Relaxed structures: In2PAs

In In2PAs, a fraction x of the In atoms was replaced by Al. Every composition used one cell of 12 atoms with 6 of these sites, and the atoms and the lattice relaxed.

In2PAs (Cm), relaxed in r2SCAN (VASP):
{"group": "Cm", "cell": {"a": 22.07, "b": 4.247, "c": 7.355, "beta": 109.45}, "sites": [["As", "2a", 0.1253, 0, 0.1267], ["As", "2a", 0.1254, 0.5, 0.6241], ["As", "2a", 0.4569, 0.5, 0.6241], ["In", "2a", 0.1691, 0.5, 0.0017], ["In", "2a", 0.1703, 0, 0.5044], ["In", "2a", 0.3305, 0.5, 0.4964], ["In", "2a", 0.3332, 0, 0.0006], ["In", "2a", 0.4983, 0.5, 0.0045], ["In", "2a", 0.4987, 0, 0.4924], ["P", "2a", 0.2925, 0.5, 0.1244], ["P", "2a", 0.2929, 0, 0.6275], ["P", "2a", 0.4569, 0, 0.1231]]}

AlIn5P3As3 (Cm), relaxed in r2SCAN (VASP):
{"group": "Cm", "cell": {"a": 21.81, "b": 4.188, "c": 7.269, "beta": 109.43}, "sites": [["Al", "2a", 0.498, 0.5, 0.0043], ["As", "2a", 0.1182, 0, 0.1199], ["As", "2a", 0.1256, 0.5, 0.6257], ["As", "2a", 0.4595, 0.5, 0.6418], ["In", "2a", 0.1677, 0.5, 0.0044], ["In", "2a", 0.1689, 0, 0.4997], ["In", "2a", 0.3322, 0.5, 0.4995], ["In", "2a", 0.335, 0, 0.9994], ["In", "2a", 0.4986, 0, 0.4916], ["P", "2a", 0.2921, 0, 0.6249], ["P", "2a", 0.2929, 0.5, 0.1259], ["P", "2a", 0.4613, 0, 0.1127]]}

AlIn5P3As3 (Cm), relaxed in PBE (GPAW):
{"group": "Cm", "cell": {"a": 21.996, "b": 4.224, "c": 7.33, "beta": 109.43}, "sites": [["Al", "2a", 0.4977, 0.5, 0.0047], ["As", "2a", 0.1183, 0, 0.1201], ["As", "2a", 0.1256, 0.5, 0.6255], ["As", "2a", 0.4594, 0.5, 0.6414], ["In", "2a", 0.1678, 0.5, 0.0044], ["In", "2a", 0.1692, 0, 0.5], ["In", "2a", 0.3321, 0.5, 0.4993], ["In", "2a", 0.335, 0, 0.9994], ["In", "2a", 0.4986, 0, 0.4912], ["P", "2a", 0.2922, 0, 0.6251], ["P", "2a", 0.2929, 0.5, 0.1258], ["P", "2a", 0.4611, 0, 0.1128]]}

Al4In2P3As3 (Cm), relaxed in PBE (GPAW):
{"group": "Cm", "cell": {"a": 21.186, "b": 4.07, "c": 7.053, "beta": 109.37}, "sites": [["Al", "2a", 0.0016, 0, 0.0041], ["Al", "2a", 0.0018, 0.5, 0.4988], ["Al", "2a", 0.1682, 0, 0.8321], ["Al", "2a", 0.3322, 0, 0.6681], ["As", "2a", 0.0439, 0, 0.7089], ["As", "2a", 0.3777, 0.5, 0.8624], ["As", "2a", 0.3783, 0, 0.3937], ["In", "2a", 0.1652, 0.5, 0.3351], ["In", "2a", 0.3306, 0.5, 0.1612], ["P", "2a", 0.0357, 0.5, 0.2032], ["P", "2a", 0.2028, 0.5, 0.0226], ["P", "2a", 0.2123, 0, 0.5599]]}

Al5InP3As3 (Cm), relaxed in r2SCAN (VASP):
{"group": "Cm", "cell": {"a": 20.74, "b": 3.989, "c": 6.912, "beta": 109.45}, "sites": [["Al", "2a", 0.0002, 0.5, 0.504], ["Al", "2a", 0.1674, 0.5, 0.3324], ["Al", "2a", 0.169, 0, 0.8374], ["Al", "2a", 0.3302, 0.5, 0.164], ["Al", "2a", 0.4998, 0.5, 0.9958], ["As", "2a", 0.1248, 0, 0.1249], ["As", "2a", 0.1265, 0.5, 0.6265], ["As", "2a", 0.4566, 0.5, 0.2899], ["In", "2a", 0.3337, 0, 0.667], ["P", "2a", 0.2877, 0.5, 0.44], ["P", "2a", 0.2902, 0, 0.9709], ["P", "2a", 0.464, 0, 0.7971]]}

Al5InP3As3 (Cm), relaxed in PBE (GPAW):
{"group": "Cm", "cell": {"a": 20.922, "b": 4.025, "c": 6.972, "beta": 109.45}, "sites": [["Al", "2a", 0.0003, 0, 0.0048], ["Al", "2a", 0.17, 0, 0.8362], ["Al", "2a", 0.3308, 0.5, 0.1624], ["Al", "2a", 0.3324, 0, 0.6673], ["Al", "2a", 0.4999, 0, 0.4956], ["As", "2a", 0.0435, 0, 0.7102], ["As", "2a", 0.3735, 0, 0.3733], ["As", "2a", 0.3751, 0.5, 0.8752], ["In", "2a", 0.1664, 0.5, 0.3332], ["P", "2a", 0.0362, 0.5, 0.203], ["P", "2a", 0.2097, 0.5, 0.0293], ["P", "2a", 0.2122, 0, 0.5596]]}

Al2PAs (Cm), relaxed in r2SCAN (VASP):
{"group": "Cm", "cell": {"a": 20.477, "b": 3.941, "c": 6.825, "beta": 109.46}, "sites": [["Al", "2a", 0.1694, 0.5, 0.002], ["Al", "2a", 0.1703, 0, 0.5044], ["Al", "2a", 0.3304, 0.5, 0.4965], ["Al", "2a", 0.3332, 0, 0.0005], ["Al", "2a", 0.4981, 0.5, 0.0046], ["Al", "2a", 0.4987, 0, 0.492], ["As", "2a", 0.1254, 0, 0.1267], ["As", "2a", 0.1255, 0.5, 0.6243], ["As", "2a", 0.4569, 0.5, 0.6239], ["P", "2a", 0.2925, 0.5, 0.1246], ["P", "2a", 0.2928, 0, 0.6274], ["P", "2a", 0.4568, 0, 0.1231]]}
